Relaxed structures: InGa2Al2As5

One point defect at a time was put into InGa2Al2As5: Al vacancy (site 1 of 2); Ga vacancy (site 2 of 2); As vacancy (next to 1 Ga and 3 In). The perfect cell has 30 atoms. Its lattice was held, and the atoms relaxed.

A neutral Al vacancy (site 1 of 2) in InGa2Al2As5 (Cm), 30-atom cell, spin-polarized, relaxed in PBEsol (VASP):
29
Lattice="6.1032 3.5237 0 0 7.0473 0 0 -2.3491 16.642" pbc="T T T"
Ga 2.034 3.587 0.237
Ga 0.06 7.009 0.239
Ga 4.009 7.009 0.239
As 0 2.345 0.937
As 4.069 2.345 0.937
As 2.034 5.867 1.229
Al 4.071 2.347 3.441
Al 6.101 5.871 3.441
As 2.034 1.017 4.049
As 0.146 4.78 4.045
As 3.923 4.78 4.045
Al 2.034 1.163 6.506
Al 0.016 4.711 6.505
Al 4.053 4.711 6.505
As 6.096 3.531 7.348
As 4.076 7.055 7.348
As 2.034 3.522 7.357
Ga 2.034 3.518 9.823
Ga 6.096 3.528 9.812
Ga 4.076 7.052 9.812
As 2.034 5.878 10.633
As 4.073 2.348 10.652
As 6.099 5.872 10.652
In 4.076 2.342 13.296
In 2.034 5.879 13.28
In 6.096 5.866 13.296
As 2.034 1.187 14.385
As 0.02 4.69 14.384
As 4.049 4.69 14.384

A neutral Ga vacancy (site 2 of 2) in InGa2Al2As5 (Cm), 30-atom cell, spin-polarized, relaxed in PBEsol (VASP):
29
Lattice="6.1032 3.5237 0 0 7.0473 0 0 -2.3491 16.642" pbc="T T T"
Ga 0.003 -0.002 0.097
Ga 2.031 3.522 0.097
Ga 4.069 7.035 0.102
As 0.005 2.344 0.923
As 4.069 2.348 0.912
As 2.03 5.867 0.923
Al 0.002 2.353 3.42
Al 4.069 2.359 3.413
Al 2.033 5.876 3.42
As 2.046 1.176 4.21
As 4.069 4.715 4.216
As 6.092 8.223 4.21
Al 2.075 1.171 6.725
Al 4.069 4.762 6.734
Al 6.062 8.218 6.725
As 0.002 0.019 7.443
As 2.032 3.543 7.443
As 4.069 7.073 7.64
Ga 0.003 0 9.94
Ga 2.031 3.524 9.94
As 4.069 2.128 10.497
As 2.219 5.971 10.523
As 5.918 5.971 10.523
In 4.069 2.327 13.12
In 2.036 5.856 13.138
In 6.102 5.856 13.138
As 2.04 1.158 14.279
As 4.069 4.681 14.283
As 6.098 8.206 14.279

A neutral As vacancy (next to 1 Ga and 3 In) in InGa2Al2As5 (Cm), 30-atom cell, spin-polarized, relaxed in PBEsol (VASP):
29
Lattice="6.1032 3.5237 0 0 7.0473 0 0 -2.3491 16.642" pbc="T T T"
Ga 0 -0.005 0.287
As 4.043 2.326 0.834
As 0 2.383 0.813
As 2.06 5.849 0.834
Al 0 2.347 3.321
Al 4.079 2.352 3.334
Al 2.024 5.876 3.334
As 2.039 1.179 4.128
As 0 4.693 4.149
As 4.064 4.703 4.128
Al 2.038 1.17 6.631
Al 4.065 4.693 6.631
Al 0 4.683 6.652
As 0 -0.001 7.419
As 2.044 3.511 7.445
As 4.059 7.035 7.445
Ga 0 -0.02 9.913
Ga 2.022 3.515 9.945
Ga 4.081 7.039 9.945
As 4.089 2.334 10.749
As 2.014 5.857 10.749
As 0 2.342 10.755
In 4.534 2.173 13.429
In 0 2.79 13.446
In 1.57 5.696 13.429
As 2.098 1.2 14.141
As 4.006 4.723 14.141
Ga 2.046 1.172 16.567
Ga 4.058 4.696 16.567
